Crystal record: Pb2LaTaO6 (R-3)

This crystal was built from Ba2LaTaO6 (R-3) by replacing Ba by Pb.

We optimised the atoms and lattice with plane-wave PBE in VASP, keeping the symmetry. We then ran the hybrid HSE06@PBE (GPAW) on the result. For comparison we relaxed it with the machine-learned potential MACE-MPA-0+D3(BJ).

Computing times, on virtual CPUs of a shared server
Method | k-points | One run
PBE (VASP) | 6×6×6 | not given
HSE06@PBE (GPAW) | 3×3×3 | 3.1 min on 4 CPUs
MACE-MPA-0+D3(BJ) | n/a | under 1 s on 1 CPU
One run is the wall time to compute the 10-atom cell from scratch, at fixed geometry with those k-points, plus any analysis of its bands, orbitals and charges, which differs between methods.

A machine-learned potential finds that this structure, once disturbed, distorts and gains at least 13 meV per atom. The HSE06@PBE k-mesh misses a band edge, which was reached by a step of 0.79 eV along the PBE bands. Spin-orbit coupling is left out of the properties listed below, though the crystal holds Pb.

The crystal is trigonal (R-3). Its primitive cell in extended XYZ format, in Å:
10
Lattice="0 -3.5923 4.7506 3.111 1.7961 4.7506 -3.111 1.7961 4.7506" pbc="T T T"
O -0.522 -1.527 5.911
O -1.062 1.215 5.911
O 1.584 0.312 5.911
O 0.522 1.527 8.341
O -1.584 -0.312 8.341
O 1.062 -1.215 8.341
Pb 0 0 10.371
Pb 0 0 3.881
La 0 0 0
Ta 0 0 7.126

Property | Method and value
Band gap (eV) | PBE gives 2.84, HSE06@PBE gives 4.04
Formation energy (eV/atom) | PBE gives −2.339, MACE-MPA-0+D3(BJ) gives −2.530
Volume per atom (Å³) | PBE gives 15.93, MACE-MPA-0+D3(BJ) gives 15.62
Bulk modulus (GPa) | MACE-MPA-0+D3(BJ) gives 114
Harmonic-mean electron mass (m_e) | PBE gives 0.465

In PBE the gap is direct; the valence edge is mainly O p.

At 0 K, MACE-MPA-0+D3(BJ) finds it unstable, with imaginary vibration in a supercell of 80 atoms (down to 44i cm⁻¹).